Relaxed structures: TiW2

In TiW2, one Ti atom in 8 was replaced by V, Zr or Hf. All runs used one cell of 24 atoms, in which the atoms and the lattice relaxed.

TiW2 (Fd-3m), relaxed in r2SCAN (VASP):
{"group": "Fd-3m", "origin": 2, "cell": {"a": 7.448}, "sites": [["Ti", "8a", 0.125, 0.125, 0.125], ["W", "16d", 0, 0, 0.5]]}

TiW2 (Fd-3m), relaxed in r2SCAN-L (VASP):
{"group": "Fd-3m", "origin": 2, "cell": {"a": 7.465}, "sites": [["Ti", "8a", 0.125, 0.125, 0.125], ["W", "16d", 0, 0, 0.5]]}

V substituting for Ti in TiW2 (Fd-3m), 1 in 8, relaxed in r2SCAN (VASP):
{"group": "P-43m", "cell": {"a": 7.436}, "sites": [["Ti", "3c", 0, 0.5, 0.5], ["Ti", "4e", 0.2504, 0.2504, 0.2504], ["V", "1a", 0, 0, 0], ["W", "4e", 0.3746, 0.3746, 0.6254], ["W", "12i", 0.1244, 0.1244, 0.6258]]}

V substituting for Ti in TiW2 (Fd-3m), 1 in 8, relaxed in PBEsol (VASP):
{"group": "P-43m", "cell": {"a": 7.393}, "sites": [["Ti", "3c", 0, 0.5, 0.5], ["Ti", "4e", 0.2503, 0.2503, 0.2503], ["V", "1a", 0, 0, 0], ["W", "4e", 0.3747, 0.3747, 0.6253], ["W", "12i", 0.1245, 0.1245, 0.6258]]}

V substituting for Ti in TiW2 (Fd-3m), 1 in 8, relaxed in r2SCAN-L (VASP):
{"group": "P-43m", "cell": {"a": 7.454}, "sites": [["Ti", "3c", 0, 0.5, 0.5], ["Ti", "4e", 0.2503, 0.2503, 0.2503], ["V", "1a", 0, 0, 0], ["W", "4e", 0.3747, 0.3747, 0.6253], ["W", "12i", 0.1244, 0.1244, 0.6258]]}

Zr substituting for Ti in TiW2 (Fd-3m), 1 in 8, relaxed in r2SCAN (VASP):
{"group": "P-43m", "cell": {"a": 7.473}, "sites": [["Ti", "3c", 0, 0.5, 0.5], ["Ti", "4e", 0.2512, 0.2512, 0.2512], ["W", "4e", 0.3755, 0.3755, 0.6245], ["W", "12i", 0.1261, 0.1261, 0.6233], ["Zr", "1a", 0, 0, 0]]}

Zr substituting for Ti in TiW2 (Fd-3m), 1 in 8, relaxed in PBEsol (VASP):
{"group": "P-43m", "cell": {"a": 7.428}, "sites": [["Ti", "3c", 0, 0.5, 0.5], ["Ti", "4e", 0.2513, 0.2513, 0.2513], ["W", "4e", 0.3755, 0.3755, 0.6245], ["W", "12i", 0.126, 0.126, 0.6233], ["Zr", "1a", 0, 0, 0]]}

Zr substituting for Ti in TiW2 (Fd-3m), 1 in 8, relaxed in r2SCAN-L (VASP):
{"group": "P-43m", "cell": {"a": 7.49}, "sites": [["Ti", "3c", 0, 0.5, 0.5], ["Ti", "4e", 0.2513, 0.2513, 0.2513], ["W", "4e", 0.3755, 0.3755, 0.6245], ["W", "12i", 0.1261, 0.1261, 0.6233], ["Zr", "1a", 0, 0, 0]]}

Hf substituting for Ti in TiW2 (Fd-3m), 1 in 8, relaxed in r2SCAN (VASP):
{"group": "P-43m", "cell": {"a": 7.467}, "sites": [["Hf", "1a", 0, 0, 0], ["Ti", "3c", 0, 0.5, 0.5], ["Ti", "4e", 0.2508, 0.2508, 0.2508], ["W", "4e", 0.3753, 0.3753, 0.6247], ["W", "12i", 0.1257, 0.1257, 0.6239]]}

Hf substituting for Ti in TiW2 (Fd-3m), 1 in 8, relaxed in PBEsol (VASP):
{"group": "P-43m", "cell": {"a": 7.422}, "sites": [["Hf", "1a", 0, 0, 0], ["Ti", "3c", 0, 0.5, 0.5], ["Ti", "4e", 0.2509, 0.2509, 0.2509], ["W", "4e", 0.3753, 0.3753, 0.6247], ["W", "12i", 0.1257, 0.1257, 0.6238]]}

Hf substituting for Ti in TiW2 (Fd-3m), 1 in 8, relaxed in r2SCAN-L (VASP):
{"group": "P-43m", "cell": {"a": 7.484}, "sites": [["Hf", "1a", 0, 0, 0], ["Ti", "3c", 0, 0.5, 0.5], ["Ti", "4e", 0.2509, 0.2509, 0.2509], ["W", "4e", 0.3753, 0.3753, 0.6247], ["W", "12i", 0.1257, 0.1257, 0.6238]]}
